Computed properties of Ti2NbAl2 (Amm2)

This crystal was modelled from Ti2VAl2 (Amm2) by replacing V by Nb.

r2SCAN: meta-GGA DFT (our DFT code), gave the structure
PBEsol: plane-wave DFT (our DFT code), relaxed for itself

Computing times, on virtual CPUs of a shared Intel Xeon server
Method | k-points | One run
r2SCAN (our DFT code) | 14×9×9 | 2.3 min on 1 CPU
PBEsol (our DFT code) | 14×9×9 | 88 s on 1 CPU
MS-PBEl (VASP) | 14×9×9 | not given
r2SCAN+rVV10 (our DFT code) | 14×9×9 | 2.4 min on 2 CPUs
HSE06 (our DFT code) | 11×7×7 | 96 s on 4 CPUs
One run is the wall time to compute the 5-atom cell from scratch, at fixed geometry with those k-points, plus any analysis of its bands, orbitals and charges, which differs between methods.

The plasma energy is the unscreened one, from the bands' slopes on the Fermi surface, which was sampled on a fine grid of its own, and not on the k-mesh. It is not the plasmon's energy, which is shifted by transitions between bands. Among metals that have been measured, Drude fits to optical data mostly come within 10% of such values for simple and noble metals. They are up to about 40% lower for transition metals and their compounds, and lower still for strongly correlated ones. The mean over directions is a root mean square. The product ρλ of resistivity and mean free path follows from the Fermi surface alone, which was sampled on a fine grid of its own, and not on the k-mesh. It assumes one mean free path λ for all electrons, and gives neither ρ nor λ by itself. The smaller it is, the less resistivity a thin film's or wire's surfaces add. As a guide to real films it is rough: among metals that have been measured, fits to resistivity against thickness match it for some, and are larger for most, at times tenfold. The mean over directions is a harmonic one.

Formation energy (eV/atom): r2SCAN gives −0.269, PBEsol gives −0.241
Volume per atom (Å³): r2SCAN gives 16.56, PBEsol gives 16.23
Drude plasma energy (mean over directions), in eV: r2SCAN gives 3.11, PBEsol gives 2.94
Resistivity times mean free path, ρλ (mean over directions), in 10⁻¹⁶ Ω m²: r2SCAN gives 15.2, PBEsol gives 15.9

It has no band gap in r2SCAN, and the states at the Fermi level are mainly Ti d. It has none in HSE06 either.

At 0 K, PBEsol finds an imaginary vibration in a supercell of 225 atoms, which may only come from too few k-points.

The crystal is orthorhombic (Amm2). Its primitive cell in JSON:
{"lattice_angstrom": [[2.7589, 0.0, 0.0], [0.0, 2.2295, 6.7301], [0.0, -2.2295, 6.7301]], "species": ["Al", "Al", "Ti", "Ti", "Nb"], "fractional": [[0.5, 0.4089, 0.4089], [0.5, 0.1931, 0.1931], [0.0, 0.9962, 0.9962], [0.0, 0.8016, 0.8016], [0.0, 0.6063, 0.6063]]}